Relaxed structures: Ru2Cu3Al5

The amount of Ge in Ru2Cu3Al5 was varied, by putting it in place of one Al atom (next to 6 Al, 4 Cu and 4 Ru) in cells of 20 and 10 atoms. In each cell the atoms and the lattice relaxed.

Ge substituting for Al (next to 6 Al, 4 Cu and 4 Ru) in Ru2Cu3Al5 (C2/m), 10% Ge, relaxed in PBEsol:
20
Lattice="-6.313 2.0961 -0.0534 1.3606 4.1936 -4.9165 1.3593 -4.1946 -4.9178" pbc="T T T"
Al 2.716 -0.003 -9.829
Al -0.095 0.033 -8.848
Ru -1.597 2.096 -8.356
Cu -4.269 2.087 -7.417
Al 0.678 2.097 -6.923
Ru -0.679 0.01 -6.399
Al -2.121 -2.098 -5.943
Ge -2.108 2.094 -5.928
Cu -3.467 -0.016 -5.426
Cu -3.454 4.207 -5.421
Al 1.33 0.001 -4.91
Cu -0.126 -2.099 -4.491
Cu -0.129 2.098 -4.471
Al -1.46 -0.034 -3.931
Ru -2.906 2.096 -3.541
Al -4.243 0.029 -2.991
Al -4.246 4.164 -2.993
Cu -5.628 2.104 -2.493
Al -0.73 2.095 -2.007
Ru -2.037 -0.013 -1.476

Ge substituting for Al (next to 6 Al, 4 Cu and 4 Ru) in Ru2Cu3Al5 (C2/m), 20% Ge, relaxed in PBEsol:
10
Lattice="0 4.2051 0 -1.3552 0 4.9015 6.3271 -2.1025 0.0633" pbc="T T T"
Al 6.293 2.103 0.076
Cu 4.833 0 0.493
Al 3.515 2.103 1.066
Ru 2.025 0 1.48
Al 0.69 2.103 1.939
Cu -0.663 0 2.484
Al 4.285 0 2.964
Ru 2.912 2.103 3.494
Ge 1.503 0 3.944
Cu 0.144 2.103 4.433
